Tetragonal WPt5Al4 from first principles

WPt5Al4 was modelled from WRu5Al4 (P4/mmm) by replacing Ru by Pt.

Method
The geometry is from r2SCAN (our DFT code, 500 eV cutoff) under symmetry constraints. Single-point runs followed with the hybrid HSE06 (our DFT code). Values from PBEsol (our DFT code) and the machine-learned potential SevenNet-l3i5 follow a separate relaxation.

Computing times, on virtual CPUs of a shared AMD EPYC server
Method | k-points | One run
r2SCAN (our DFT code) | 11×11×2 | 47 s on 1 CPU
r2SCAN (VASP) | 11×11×2 | not given
PBEsol (our DFT code) | 11×11×2 | 31 s on 1 CPU
OFR2 (VASP) | 11×11×2 | not given
LAK (VASP) | 11×11×2 | not given
HSE06 (our DFT code) | 10×10×2 | 56 s on 4 CPUs
SevenNet-l3i5 | n/a | under 1 s on 1 CPU
One run is the wall time to compute the 10-atom cell from scratch, at fixed geometry with those k-points, plus any analysis of its bands, orbitals and charges, which differs between methods.

The cell's proportions changed by 29% as it relaxed. A machine-learned potential finds that this structure, once disturbed, distorts and gains at least 28 meV per atom. HSE06 tends to make a metal's bands too wide and its moments too large, so a GGA is often nearer to measurement. The density of states is a broadened average over interpolated bands, and can be 20% or more from the value at the Fermi level itself.

Structure
The crystal is tetragonal, P4/mmm (No. 123), with a = 2.806 Å, c = 18.436 Å. Its sites are Al 2g (0, 0, 0.2053), 2g (0, 0, 0.4023); Pt 1d (1/2, 1/2, 1/2), 2h (1/2, 1/2, 0.1092), 2h (1/2, 1/2, 0.3049); W 1a (0, 0, 0).

Stability
At 0 K, PBEsol finds no imaginary vibration at the zone centre, though SevenNet-l3i5 finds it unstable, with imaginary vibration in a supercell of 40 atoms (down to 71i cm⁻¹).

Properties
Property | r2SCAN | HSE06 | PBEsol | SevenNet-l3i5
Formation energy (eV/atom) | −0.793 | n/a | −0.764 | −0.819
Volume per atom (Å³) | 14.52 | n/a | 14.41 | 14.79
Bulk modulus (GPa) | n/a | n/a | 226 | 181
Density of states at E_F (states/eV per atom) | 0.49 | 0.36 | 0.53 | n/a
Shear modulus (GPa) | n/a | n/a | 68 | 31
Debye temperature from elasticity (K) | n/a | n/a | 296 | 205

It has no band gap in r2SCAN, and the states at the Fermi level are mainly Pt d and W d. It has none in HSE06 either.